Relaxed structures: Cd2ZnSSe2

One point defect at a time was put into Cd2ZnSSe2: Zn vacancy (next to 2 S and 2 Se); Cd vacancy (site 1 of 4). The perfect cell has 48 atoms. Its lattice was held, and the atoms relaxed.

A neutral Zn vacancy (next to 2 S and 2 Se) in Cd2ZnSSe2 (Pm), 48-atom cell, relaxed in r2SCAN:
47
Lattice="-7.2191 -8.2578 -0.0203 -7.2191 8.2578 -0.0203 7.1904 0 -10.1984" pbc="T T T"
Zn -3.613 -2.054 -10.119
Cd -0.049 0 -10.112
Zn -3.613 2.054 -10.119
Zn 3.609 -2.116 -10.044
Zn 3.609 2.116 -10.044
S 3.479 -2.223 -7.764
S -3.73 -2.012 -7.767
S -3.73 2.012 -7.767
S 3.479 2.223 -7.764
Se 0.088 -4.129 -7.599
Se -7.168 0 -7.614
Se 0.088 4.129 -7.599
Se 0.219 0 -7.52
Zn -4.702 -4.081 -7.063
Zn -4.702 4.081 -7.063
Zn -4.769 0 -7.03
Cd -1.44 -6.169 -6.848
Cd -1.321 -1.984 -6.842
Cd -1.321 1.984 -6.842
Cd -1.44 6.169 -6.848
Se 2.532 0 -4.715
Se -4.755 -4.122 -4.559
Se -4.755 4.122 -4.559
Se -4.722 0 -4.546
Se -1.241 -2.066 -4.167
Se -8.5 -2.024 -4.207
Se -8.5 2.024 -4.207
Se -1.241 2.066 -4.167
Cd -5.902 -6.294 -3.572
Cd -5.902 6.294 -3.572
Cd -5.98 -2.06 -3.519
Cd -5.98 2.06 -3.519
Cd -2.504 -4.145 -3.183
Cd -2.504 4.145 -3.183
Cd -9.84 0 -3.148
Cd -2.479 0 -3.113
Se -5.856 -6.196 -0.908
Se -5.854 -2.054 -0.887
Se -5.854 2.054 -0.887
Se -5.856 6.196 -0.908
S -9.761 -4.092 -0.67
S -9.761 4.092 -0.67
S -9.748 0 -0.617
S -2.571 0 -0.581
Cd -7.271 -4.121 -0.027
Cd -0.066 0 -0.009
Cd -7.271 4.121 -0.027

A neutral Zn vacancy (next to 2 S and 2 Se) in Cd2ZnSSe2 (Pm), 48-atom cell, relaxed in PBEsol:
47
Lattice="-7.1635 -8.1953 -0.0144 -7.1635 8.1953 -0.0144 7.1431 0 -10.1235" pbc="T T T"
Zn 3.592 -2.099 -9.963
Zn -3.576 -2.038 -10.041
Cd -0.056 0 -10.019
Zn -3.576 2.038 -10.041
Zn 3.592 2.099 -9.963
S 3.444 -2.177 -7.69
S -3.685 -1.997 -7.701
S -3.685 1.997 -7.701
S 3.444 2.177 -7.69
Se 0.096 -4.094 -7.535
Se -7.11 0 -7.543
Se 0.096 4.094 -7.535
Se 0.276 0 -7.446
Zn -4.647 -4.051 -7.001
Zn -4.72 0 -6.969
Zn -4.647 4.051 -7.001
Cd -1.424 -6.114 -6.802
Cd -1.293 -1.95 -6.798
Cd -1.293 1.95 -6.798
Cd -1.424 6.114 -6.802
Se 2.507 0 -4.718
Se -4.721 -4.092 -4.512
Se -4.683 0 -4.498
Se -4.721 4.092 -4.512
Se -8.437 -2.006 -4.174
Se -8.437 2.006 -4.174
Se -1.227 -2.05 -4.143
Se -1.227 2.05 -4.143
Cd -5.85 -6.258 -3.535
Cd -5.937 -2.043 -3.479
Cd -5.937 2.043 -3.479
Cd -5.85 6.258 -3.535
Cd -2.478 -4.112 -3.158
Cd -2.478 4.112 -3.158
Cd -9.776 0 -3.127
Cd -2.447 0 -3.088
Se -5.82 -6.15 -0.897
Se -5.816 -2.034 -0.868
Se -5.816 2.034 -0.868
Se -5.82 6.15 -0.897
S -9.689 -4.066 -0.659
S -9.689 4.066 -0.659
S -9.676 0 -0.615
S -2.555 0 -0.578
Cd -7.22 -4.089 -0.019
Cd -0.073 0 -0.005
Cd -7.22 4.089 -0.019

A neutral Cd vacancy (site 1 of 4) in Cd2ZnSSe2 (Pm), 48-atom cell, spin-polarized, relaxed in r2SCAN:
47
Lattice="-7.2191 -8.2578 -0.0203 -7.2191 8.2578 -0.0203 7.1904 0 -10.1984" pbc="T T T"
Zn 3.588 -2.068 -10.099
Zn -3.653 -2.012 -10.132
Zn -3.653 2.012 -10.132
Zn 3.588 2.068 -10.099
Se 0.122 0 -7.907
S -3.73 -2.063 -7.764
S -3.73 2.063 -7.764
S 3.496 -2.075 -7.732
Se -7.124 0 -7.651
S 3.496 2.075 -7.732
Se 0.092 -4.113 -7.621
Se 0.092 4.113 -7.621
Zn 2.407 0 -7.054
Zn -4.734 -4.116 -7.017
Zn -4.731 0 -7.027
Zn -4.734 4.116 -7.017
Cd -1.289 -1.96 -6.89
Cd -1.289 1.96 -6.89
Cd -1.337 -6.186 -6.803
Cd -1.337 6.186 -6.803
Se -4.724 0 -4.555
Se 2.519 0 -4.566
Se -4.734 -4.099 -4.534
Se -4.734 4.099 -4.534
Se -8.46 -2.047 -4.175
Se -1.248 -2.05 -4.221
Se -8.46 2.047 -4.175
Se -1.248 2.05 -4.221
Cd -5.948 -6.204 -3.546
Cd -5.948 6.204 -3.546
Cd -5.94 -2.036 -3.421
Cd -5.94 2.036 -3.421
Cd -2.476 -4.123 -3.157
Cd -2.476 4.123 -3.157
Cd -9.701 0 -3.067
Cd -2.488 0 -3.139
Se -5.915 -6.106 -0.902
Se -5.915 6.106 -0.902
Se -5.877 -1.841 -0.808
Se -5.877 1.841 -0.808
S -9.798 -4.111 -0.638
S -9.857 0 -0.597
S -2.528 0 -0.607
S -9.798 4.111 -0.638
Cd -7.283 -3.96 -0.052
Cd -7.283 3.96 -0.052
Cd -0.025 0 -0.05

A neutral Cd vacancy (site 1 of 4) in Cd2ZnSSe2 (Pm), 48-atom cell, spin-polarized, relaxed in PBEsol (doubtful):
47
Lattice="-7.1635 -8.1953 -0.0144 -7.1635 8.1953 -0.0144 7.1431 0 -10.1235" pbc="T T T"
Zn -3.599 -1.994 -10.054
Zn -3.599 1.994 -10.054
Zn 3.535 -2.072 -10.046
Zn 3.535 2.072 -10.046
Se 0.131 0 -7.928
S 3.475 -2.059 -7.679
S -3.679 -2.046 -7.693
S -3.679 2.046 -7.693
S 3.475 2.059 -7.679
Se 0.098 -4.083 -7.562
Se -7.063 0 -7.584
Se 0.098 4.083 -7.562
Zn -4.682 -4.086 -6.956
Zn -4.674 0 -6.967
Zn 2.379 0 -7.01
Zn -4.682 4.086 -6.956
Cd -1.327 -6.137 -6.755
Cd -1.248 -1.92 -6.842
Cd -1.248 1.92 -6.842
Cd -1.327 6.137 -6.755
Se -4.7 -4.065 -4.483
Se -4.703 0 -4.502
Se 2.505 0 -4.53
Se -4.7 4.065 -4.483
Se -1.236 -2.033 -4.191
Se -1.236 2.033 -4.191
Se -8.387 -2.027 -4.141
Se -8.387 2.027 -4.141
Cd -5.899 -6.159 -3.502
Cd -5.899 6.159 -3.502
Cd -5.887 -2.028 -3.342
Cd -5.887 2.028 -3.342
Cd -2.451 -4.097 -3.129
Cd -2.474 0 -3.112
Cd -2.451 4.097 -3.129
Cd -9.625 0 -3.032
Se -5.869 -6.081 -0.881
Se -5.869 6.081 -0.881
Se -5.876 -1.798 -0.767
Se -5.876 1.798 -0.767
S -9.712 -4.075 -0.629
S -9.744 0 -0.58
S -2.531 0 -0.604
S -9.712 4.075 -0.629
Cd -7.21 -3.935 -0.061
Cd -0.056 0 -0.052
Cd -7.21 3.935 -0.061
